Relaxed structures: TaFe2B4

In TaFe2B4, every Ta atom was replaced by V, Zr or Nb. Each began in the structure of TaFe2B4, and the atoms and the lattice relaxed within its symmetry.

ZrFe2B4 (Immm), held on the lattice of TaFe2B4, spin-polarized, relaxed in PBEsol (VASP):
{"group": "Immm", "cell": {"a": 2.986, "b": 3.142, "c": 12.499}, "sites": [["B", "4i", 0, 0, 0.4206], ["B", "4j", 0, 0.5, 0.1523], ["Fe", "4j", 0, 0.5, 0.3119], ["Zr", "2a", 0, 0, 0]]}
